Relaxed structures: SiS2

Biaxial strain was applied to SiS2 in the (001) plane. Positive strain is tensile. The atoms and the rest of the lattice relaxed, so that the only stress is the imposed one.

SiS2 (I-42d), relaxed in MS-PBEl (VASP):
{"group": "I-42d", "cell": {"a": 5.708, "c": 8.666}, "sites": [["S", "8d", 0.2066, 0.75, 0.125], ["Si", "4a", 0, 0, 0]]}

SiS2 (I-42d), relaxed in PBE0-1/3 (VASP):
{"group": "I-42d", "cell": {"a": 5.546, "c": 8.647}, "sites": [["S", "8d", 0.2153, 0.75, 0.125], ["Si", "4a", 0, 0, 0]]}

SiS2 (I-42d), relaxed in LDA (SIESTA):
{"group": "I-42d", "cell": {"a": 5.264, "c": 8.843}, "sites": [["S", "8d", 0.2436, 0.75, 0.125], ["Si", "4a", 0, 0, 0]]}

SiS2 (I-42d), -1.6% biaxial strain in the (001) plane, relaxed in r2SCAN (VASP):
{"group": "I-42d", "cell": {"a": 5.456, "c": 8.846}, "sites": [["S", "8d", 0.2225, 0.75, 0.125], ["Si", "4a", 0, 0, 0]]}

SiS2 (I-42d), -1.6% biaxial strain in the (001) plane, relaxed in PBEsol (VASP):
{"group": "I-42d", "cell": {"a": 5.403, "c": 8.774}, "sites": [["S", "8d", 0.2304, 0.75, 0.125], ["Si", "4a", 0, 0, 0]]}

SiS2 (I-42d), -1.6% biaxial strain in the (001) plane, relaxed in MS-PBEl (VASP):
{"group": "I-42d", "cell": {"a": 5.617, "c": 8.803}, "sites": [["S", "8d", 0.2114, 0.75, 0.125], ["Si", "4a", 0, 0, 0]]}

SiS2 (I-42d), -1.6% biaxial strain in the (001) plane, relaxed in PBE0-1/3 (VASP):
{"group": "I-42d", "cell": {"a": 5.459, "c": 8.791}, "sites": [["S", "8d", 0.2199, 0.75, 0.125], ["Si", "4a", 0, 0, 0]]}

SiS2 (I-42d), -1.6% biaxial strain in the (001) plane, relaxed in LDA (SIESTA):
{"group": "I-42d", "cell": {"a": 5.18, "c": 9.013}, "sites": [["S", "8d", 0.248, 0.75, 0.125], ["Si", "4a", 0, 0, 0]]}

SiS2 (I-42d), -0.8% biaxial strain in the (001) plane, relaxed in r2SCAN (VASP):
{"group": "I-42d", "cell": {"a": 5.5, "c": 8.768}, "sites": [["S", "8d", 0.2202, 0.75, 0.125], ["Si", "4a", 0, 0, 0]]}

SiS2 (I-42d), -0.8% biaxial strain in the (001) plane, relaxed in PBEsol (VASP):
{"group": "I-42d", "cell": {"a": 5.447, "c": 8.695}, "sites": [["S", "8d", 0.2281, 0.75, 0.125], ["Si", "4a", 0, 0, 0]]}

SiS2 (I-42d), -0.8% biaxial strain in the (001) plane, relaxed in MS-PBEl (VASP):
{"group": "I-42d", "cell": {"a": 5.663, "c": 8.732}, "sites": [["S", "8d", 0.209, 0.75, 0.125], ["Si", "4a", 0, 0, 0]]}

SiS2 (I-42d), -0.8% biaxial strain in the (001) plane, relaxed in PBE0-1/3 (VASP):
{"group": "I-42d", "cell": {"a": 5.503, "c": 8.719}, "sites": [["S", "8d", 0.2175, 0.75, 0.125], ["Si", "4a", 0, 0, 0]]}

SiS2 (I-42d), -0.8% biaxial strain in the (001) plane, relaxed in LDA (SIESTA):
{"group": "I-42d", "cell": {"a": 5.223, "c": 8.928}, "sites": [["S", "8d", 0.2458, 0.75, 0.125], ["Si", "4a", 0, 0, 0]]}

SiS2 (I-42d), +0.8% biaxial strain in the (001) plane, relaxed in r2SCAN (VASP):
{"group": "I-42d", "cell": {"a": 5.589, "c": 8.622}, "sites": [["S", "8d", 0.2156, 0.75, 0.125], ["Si", "4a", 0, 0, 0]]}

SiS2 (I-42d), +0.8% biaxial strain in the (001) plane, relaxed in PBEsol (VASP):
{"group": "I-42d", "cell": {"a": 5.535, "c": 8.543}, "sites": [["S", "8d", 0.2234, 0.75, 0.125], ["Si", "4a", 0, 0, 0]]}

SiS2 (I-42d), +0.8% biaxial strain in the (001) plane, relaxed in MS-PBEl (VASP):
{"group": "I-42d", "cell": {"a": 5.754, "c": 8.596}, "sites": [["S", "8d", 0.2042, 0.75, 0.125], ["Si", "4a", 0, 0, 0]]}

SiS2 (I-42d), +0.8% biaxial strain in the (001) plane, relaxed in PBE0-1/3 (VASP):
{"group": "I-42d", "cell": {"a": 5.592, "c": 8.574}, "sites": [["S", "8d", 0.2129, 0.75, 0.125], ["Si", "4a", 0, 0, 0]]}

SiS2 (I-42d), +0.8% biaxial strain in the (001) plane, relaxed in LDA (SIESTA):
{"group": "I-42d", "cell": {"a": 5.307, "c": 8.757}, "sites": [["S", "8d", 0.2415, 0.75, 0.125], ["Si", "4a", 0, 0, 0]]}

SiS2 (I-42d), +1.6% biaxial strain in the (001) plane, relaxed in r2SCAN (VASP):
{"group": "I-42d", "cell": {"a": 5.633, "c": 8.551}, "sites": [["S", "8d", 0.2132, 0.75, 0.125], ["Si", "4a", 0, 0, 0]]}

SiS2 (I-42d), +1.6% biaxial strain in the (001) plane, relaxed in PBEsol (VASP):
{"group": "I-42d", "cell": {"a": 5.579, "c": 8.471}, "sites": [["S", "8d", 0.221, 0.75, 0.125], ["Si", "4a", 0, 0, 0]]}

SiS2 (I-42d), +1.6% biaxial strain in the (001) plane, relaxed in MS-PBEl (VASP):
{"group": "I-42d", "cell": {"a": 5.8, "c": 8.534}, "sites": [["S", "8d", 0.2017, 0.75, 0.125], ["Si", "4a", 0, 0, 0]]}

SiS2 (I-42d), +1.6% biaxial strain in the (001) plane, relaxed in PBE0-1/3 (VASP):
{"group": "I-42d", "cell": {"a": 5.636, "c": 8.509}, "sites": [["S", "8d", 0.2104, 0.75, 0.125], ["Si", "4a", 0, 0, 0]]}

SiS2 (I-42d), +1.6% biaxial strain in the (001) plane, relaxed in LDA (SIESTA):
{"group": "I-42d", "cell": {"a": 5.349, "c": 8.672}, "sites": [["S", "8d", 0.2393, 0.75, 0.125], ["Si", "4a", 0, 0, 0]]}

SiS2 (I-42d), +1.6% biaxial strain in the (001) plane, other dimensions held, relaxed in r2SCAN (VASP):
{"group": "I-42d", "cell": {"a": 5.633, "c": 8.694}, "sites": [["S", "8d", 0.2115, 0.75, 0.125], ["Si", "4a", 0, 0, 0]]}

SiS2 (I-42d), +1.6% biaxial strain in the (001) plane, other dimensions held, relaxed in PBEsol (VASP):
{"group": "I-42d", "cell": {"a": 5.579, "c": 8.618}, "sites": [["S", "8d", 0.2191, 0.75, 0.125], ["Si", "4a", 0, 0, 0]]}

SiS2 (I-42d), +1.6% biaxial strain in the (001) plane, other dimensions held, relaxed in MS-PBEl (VASP):
{"group": "I-42d", "cell": {"a": 5.8, "c": 8.665}, "sites": [["S", "8d", 0.2001, 0.75, 0.125], ["Si", "4a", 0, 0, 0]]}

SiS2 (I-42d), +1.6% biaxial strain in the (001) plane, other dimensions held, relaxed in PBE0-1/3 (VASP):
{"group": "I-42d", "cell": {"a": 5.636, "c": 8.643}, "sites": [["S", "8d", 0.2087, 0.75, 0.125], ["Si", "4a", 0, 0, 0]]}

SiS2 (I-42d), +1.6% biaxial strain in the (001) plane, other dimensions held, relaxed in LDA (SIESTA):
{"group": "I-42d", "cell": {"a": 5.349, "c": 8.843}, "sites": [["S", "8d", 0.2372, 0.75, 0.125], ["Si", "4a", 0, 0, 0]]}
